Computed properties of C2H9N4O4As (Cc)

C2H9N4O4As was modelled from C2H9N4O4P (Cc) by replacing P by As.

How was it computed?
We optimised the atoms and lattice with plane-wave HSE06+D3 in VASP, keeping the symmetry. For comparison we relaxed it with r2SCAN+D3(BJ) (our DFT code).

Computing times, on virtual CPUs of a shared AMD EPYC server
Method | k-points | One run
HSE06+D3 (VASP) | 3×3×1 | not given
r2SCAN+D3(BJ) (our DFT code) | 5×5×2 | 2.2 min on 1 CPU
r2SCAN+rVV10 (our DFT code) | 5×5×2 | 34 s on 2 CPUs
RS-DDH (our DFT code) | 3×3×1 | 91 s on 1 CPU
HSE06+BSE (VASP) | 5×5×2 | not given
One run is the wall time to compute the 40-atom cell from scratch, at fixed geometry with those k-points, plus any analysis of its bands, orbitals and charges, which differs between methods. One run of RS-DDH (our DFT code) leaves out the run for its permittivity. Semilocal runs correct the energies, forces and stresses of HSE06+D3 (VASP) for a coarse k-mesh, and a single run's time leaves them out. The time of a method with +BSE in its name includes its semilocal bands and screening, but not the run whose gap it borrows.

The formation energy's elemental references include diamond-cubic C. HSE06+D3 (VASP): In tests on layered crystals, this functional mostly had a layer's own lattice within 1%, but put the layers 2 to 3% too far apart. The HSE06+D3 k-mesh is coarse, which can put its gap about 0.05 eV off.

Where are the atoms?
Monoclinic, Cc (No. 9), with a = 6.588 Å, b = 6.766 Å, c = 16.578 Å, β = 95.8°
H 4a (0.285, 0.072, 0.0104), 4a (0.336, 0.479, 0.2583), 4a (0.389, 0.555, 0.3569), 4a (0.221, 0.140, 0.4066), 4a (0.421, 0.078, 0.3465), 4a (0.086, 0.096, 0.6827), 4a (0.085, 0.341, 0.1290), 4a (0.323, 0.207, 0.6001), 4a (0.211, 0.454, 0.4750)
C 4a (0.140, 0.016, 0.2967), 4a (0.403, 0.064, 0.7096)
N 4a (0.443, 0.519, 0.3035), 4a (0.273, 0.074, 0.3574), 4a (0.201, 0.050, 0.7258), 4a (0.435, 0.148, 0.6395)
O 4a (0.044, 0.498, 0.2580), 4a (0.369, 0.354, 0.1169), 4a (0.134, 0.749, 0.0012), 4a (0.261, 0.583, 0.4519)
As 4a (0.392, 0.265, 0.0250)

What does the calculation predict?
Method | Band gap (eV) | Formation energy (eV/atom) | Volume per atom (Å³)
HSE06+D3 | 6.52 | n/a | 9.19
r2SCAN+D3(BJ) | 5.41 | −0.628 | 9.05

In HSE06+D3 the gap is direct. The hybrid RS-DDH in our DFT code disagrees on the band gap, giving 8.38 eV. Excitons were added by the Bethe-Salpeter equation (HSE06+BSE, in VASP), on PBEsol bands moved rigidly to the gap of HSE06+D3. In tests, such excitons' binding energies lay up to 35% above those of published calculations. The ions are held still. In a polar crystal their screening weakens the real binding, at times severalfold if it is well under 1 eV. The equation's k-mesh and limited bands can put its refractive index 5% off, or 10% near the absorption edge. HSE06's gap is often 1 to 3 eV too narrow in a wide-gap crystal, and about 1 eV in a thin film, which puts the excitons too low by as much, and an index up to 15% too high. In HSE06+BSE, the lowest direct exciton's binding energy is 2.62 eV, the lowest bright exciton's energy is 4.72 eV and the mean refractive index at 589 nm is 1.75. The binding energy counts from the smallest direct gap, and that exciton is dark or weak.

What is known of its stability?
At 0 K, the machine-learned potential SevenNet-0+D3(BJ) finds no imaginary vibration at the zone centre.